Relaxed structures: MgCd4S3Te2

A uniaxial stress strained MgCd4S3Te2 along [0001]. Positive strain is tensile. Indices refer to the conventional cell of the ordered crystal (R3m). The atoms and the rest of the lattice relaxed, so that the only stress is the imposed one.

MgCd4S3Te2 (R3m), relaxed in HSE06 (VASP):
{"group": "R3m", "cell": {"a": 4.329, "c": 53.317}, "sites": [["Cd", "3a", 0, 0, 0.0024], ["Cd", "3a", 0, 0, 0.2744], ["Cd", "3a", 0, 0, 0.4597], ["Cd", "3a", 0, 0, 0.731], ["Mg", "3a", 0, 0, 0.8664], ["S", "3a", 0, 0, 0.0504], ["S", "3a", 0, 0, 0.322], ["S", "3a", 0, 0, 0.7789], ["Te", "3a", 0, 0, 0.5129], ["Te", "3a", 0, 0, 0.9186]]}

MgCd4S3Te2 (R3m), -3% uniaxial strain along [0001], relaxed in HSE06 (VASP):
{"group": "R3m", "cell": {"a": 4.368, "c": 51.719}, "sites": [["Cd", "3a", 0, 0, 0.0019], ["Cd", "3a", 0, 0, 0.274], ["Cd", "3a", 0, 0, 0.459], ["Cd", "3a", 0, 0, 0.7303], ["Mg", "3a", 0, 0, 0.8659], ["S", "3a", 0, 0, 0.051], ["S", "3a", 0, 0, 0.3228], ["S", "3a", 0, 0, 0.7794], ["Te", "3a", 0, 0, 0.5133], ["Te", "3a", 0, 0, 0.9191]]}

MgCd4S3Te2 (R3m), -3% uniaxial strain along [0001], relaxed in PBEsol (VASP):
{"group": "R3m", "cell": {"a": 4.331, "c": 51.325}, "sites": [["Cd", "3a", 0, 0, 0.2699], ["Cd", "3a", 0, 0, 0.5416], ["Cd", "3a", 0, 0, 0.7255], ["Cd", "3a", 0, 0, 0.998], ["Mg", "3a", 0, 0, 0.134], ["S", "3a", 0, 0, 0.2209], ["S", "3a", 0, 0, 0.6768], ["S", "3a", 0, 0, 0.9489], ["Te", "3a", 0, 0, 0.0805], ["Te", "3a", 0, 0, 0.4873]]}

MgCd4S3Te2 (R3m), -3% uniaxial strain along [0001], relaxed in r2SCAN (VASP):
{"group": "R3m", "cell": {"a": 4.371, "c": 51.59}, "sites": [["Cd", "3a", 0, 0, 0.2699], ["Cd", "3a", 0, 0, 0.5413], ["Cd", "3a", 0, 0, 0.7258], ["Cd", "3a", 0, 0, 0.9981], ["Mg", "3a", 0, 0, 0.1343], ["S", "3a", 0, 0, 0.2207], ["S", "3a", 0, 0, 0.6769], ["S", "3a", 0, 0, 0.9488], ["Te", "3a", 0, 0, 0.0808], ["Te", "3a", 0, 0, 0.4868]]}

MgCd4S3Te2 (R3m), -1.5% uniaxial strain along [0001], relaxed in HSE06 (VASP):
{"group": "R3m", "cell": {"a": 4.349, "c": 52.518}, "sites": [["Cd", "3a", 0, 0, 0.2693], ["Cd", "3a", 0, 0, 0.5407], ["Cd", "3a", 0, 0, 0.7258], ["Cd", "3a", 0, 0, 0.9978], ["Mg", "3a", 0, 0, 0.1338], ["S", "3a", 0, 0, 0.2209], ["S", "3a", 0, 0, 0.6776], ["S", "3a", 0, 0, 0.9493], ["Te", "3a", 0, 0, 0.0812], ["Te", "3a", 0, 0, 0.4869]]}

MgCd4S3Te2 (R3m), -1.5% uniaxial strain along [0001], relaxed in PBEsol (VASP):
{"group": "R3m", "cell": {"a": 4.31, "c": 52.119}, "sites": [["Cd", "3a", 0, 0, 0.0023], ["Cd", "3a", 0, 0, 0.2747], ["Cd", "3a", 0, 0, 0.4588], ["Cd", "3a", 0, 0, 0.7304], ["Mg", "3a", 0, 0, 0.8663], ["S", "3a", 0, 0, 0.0508], ["S", "3a", 0, 0, 0.3228], ["S", "3a", 0, 0, 0.7789], ["Te", "3a", 0, 0, 0.5124], ["Te", "3a", 0, 0, 0.9192]]}

MgCd4S3Te2 (R3m), -1.5% uniaxial strain along [0001], relaxed in r2SCAN (VASP):
{"group": "R3m", "cell": {"a": 4.35, "c": 52.388}, "sites": [["Cd", "3a", 0, 0, 0.0022], ["Cd", "3a", 0, 0, 0.2744], ["Cd", "3a", 0, 0, 0.4591], ["Cd", "3a", 0, 0, 0.7305], ["Mg", "3a", 0, 0, 0.8661], ["S", "3a", 0, 0, 0.0508], ["S", "3a", 0, 0, 0.3226], ["S", "3a", 0, 0, 0.7791], ["Te", "3a", 0, 0, 0.513], ["Te", "3a", 0, 0, 0.9189]]}

MgCd4S3Te2 (R3m), +1.5% uniaxial strain along [0001], relaxed in HSE06 (VASP):
{"group": "R3m", "cell": {"a": 4.31, "c": 54.118}, "sites": [["Cd", "3a", 0, 0, 0.0027], ["Cd", "3a", 0, 0, 0.2745], ["Cd", "3a", 0, 0, 0.46], ["Cd", "3a", 0, 0, 0.7312], ["Mg", "3a", 0, 0, 0.8667], ["S", "3a", 0, 0, 0.0501], ["S", "3a", 0, 0, 0.3217], ["S", "3a", 0, 0, 0.7787], ["Te", "3a", 0, 0, 0.5126], ["Te", "3a", 0, 0, 0.9185]]}

MgCd4S3Te2 (R3m), +1.5% uniaxial strain along [0001], relaxed in PBEsol (VASP):
{"group": "R3m", "cell": {"a": 4.27, "c": 53.706}, "sites": [["Cd", "3a", 0, 0, 0.2689], ["Cd", "3a", 0, 0, 0.5405], ["Cd", "3a", 0, 0, 0.7249], ["Cd", "3a", 0, 0, 0.9972], ["Mg", "3a", 0, 0, 0.1333], ["S", "3a", 0, 0, 0.2216], ["S", "3a", 0, 0, 0.678], ["S", "3a", 0, 0, 0.9498], ["Te", "3a", 0, 0, 0.0812], ["Te", "3a", 0, 0, 0.488]]}

MgCd4S3Te2 (R3m), +1.5% uniaxial strain along [0001], relaxed in r2SCAN (VASP):
{"group": "R3m", "cell": {"a": 4.311, "c": 53.983}, "sites": [["Cd", "3a", 0, 0, 0.2689], ["Cd", "3a", 0, 0, 0.5402], ["Cd", "3a", 0, 0, 0.7253], ["Cd", "3a", 0, 0, 0.9973], ["Mg", "3a", 0, 0, 0.1334], ["S", "3a", 0, 0, 0.2214], ["S", "3a", 0, 0, 0.6781], ["S", "3a", 0, 0, 0.9498], ["Te", "3a", 0, 0, 0.0815], ["Te", "3a", 0, 0, 0.4874]]}

MgCd4S3Te2 (R3m), +3% uniaxial strain along [0001], relaxed in HSE06 (VASP):
{"group": "R3m", "cell": {"a": 4.292, "c": 54.918}, "sites": [["Cd", "3a", 0, 0, 0.2685], ["Cd", "3a", 0, 0, 0.5398], ["Cd", "3a", 0, 0, 0.7253], ["Cd", "3a", 0, 0, 0.9971], ["Mg", "3a", 0, 0, 0.1332], ["S", "3a", 0, 0, 0.2215], ["S", "3a", 0, 0, 0.6786], ["S", "3a", 0, 0, 0.9501], ["Te", "3a", 0, 0, 0.0817], ["Te", "3a", 0, 0, 0.4875]]}

MgCd4S3Te2 (R3m), +3% uniaxial strain along [0001], relaxed in PBEsol (VASP):
{"group": "R3m", "cell": {"a": 4.251, "c": 54.5}, "sites": [["Cd", "3a", 0, 0, 0.2687], ["Cd", "3a", 0, 0, 0.5402], ["Cd", "3a", 0, 0, 0.7247], ["Cd", "3a", 0, 0, 0.9969], ["Mg", "3a", 0, 0, 0.1331], ["S", "3a", 0, 0, 0.2218], ["S", "3a", 0, 0, 0.6783], ["S", "3a", 0, 0, 0.9501], ["Te", "3a", 0, 0, 0.0813], ["Te", "3a", 0, 0, 0.4882]]}

MgCd4S3Te2 (R3m), +3% uniaxial strain along [0001], relaxed in r2SCAN (VASP):
{"group": "R3m", "cell": {"a": 4.292, "c": 54.781}, "sites": [["Cd", "3a", 0, 0, 0.0029], ["Cd", "3a", 0, 0, 0.2749], ["Cd", "3a", 0, 0, 0.4601], ["Cd", "3a", 0, 0, 0.7314], ["Mg", "3a", 0, 0, 0.8668], ["S", "3a", 0, 0, 0.05], ["S", "3a", 0, 0, 0.3216], ["S", "3a", 0, 0, 0.7784], ["Te", "3a", 0, 0, 0.5124], ["Te", "3a", 0, 0, 0.9183]]}

MgCd4S3Te2 (R3m), +3% uniaxial strain along [0001], other dimensions held, relaxed in HSE06 (VASP):
{"group": "R3m", "cell": {"a": 4.329, "c": 54.918}, "sites": [["Cd", "3a", 0, 0, 0.0028], ["Cd", "3a", 0, 0, 0.2746], ["Cd", "3a", 0, 0, 0.4601], ["Cd", "3a", 0, 0, 0.7314], ["Mg", "3a", 0, 0, 0.8667], ["S", "3a", 0, 0, 0.05], ["S", "3a", 0, 0, 0.3215], ["S", "3a", 0, 0, 0.7785], ["Te", "3a", 0, 0, 0.5126], ["Te", "3a", 0, 0, 0.9185]]}

MgCd4S3Te2 (R3m), +3% uniaxial strain along [0001], other dimensions held, relaxed in PBEsol (VASP):
{"group": "R3m", "cell": {"a": 4.289, "c": 54.5}, "sites": [["Cd", "3a", 0, 0, 0.2688], ["Cd", "3a", 0, 0, 0.5403], ["Cd", "3a", 0, 0, 0.7249], ["Cd", "3a", 0, 0, 0.997], ["Mg", "3a", 0, 0, 0.1332], ["S", "3a", 0, 0, 0.2217], ["S", "3a", 0, 0, 0.6782], ["S", "3a", 0, 0, 0.95], ["Te", "3a", 0, 0, 0.0811], ["Te", "3a", 0, 0, 0.488]]}

MgCd4S3Te2 (R3m), +3% uniaxial strain along [0001], other dimensions held, relaxed in r2SCAN (VASP):
{"group": "R3m", "cell": {"a": 4.331, "c": 54.781}, "sites": [["Cd", "3a", 0, 0, 0.0028], ["Cd", "3a", 0, 0, 0.2747], ["Cd", "3a", 0, 0, 0.46], ["Cd", "3a", 0, 0, 0.7313], ["Mg", "3a", 0, 0, 0.8667], ["S", "3a", 0, 0, 0.05], ["S", "3a", 0, 0, 0.3216], ["S", "3a", 0, 0, 0.7785], ["Te", "3a", 0, 0, 0.5125], ["Te", "3a", 0, 0, 0.9185]]}
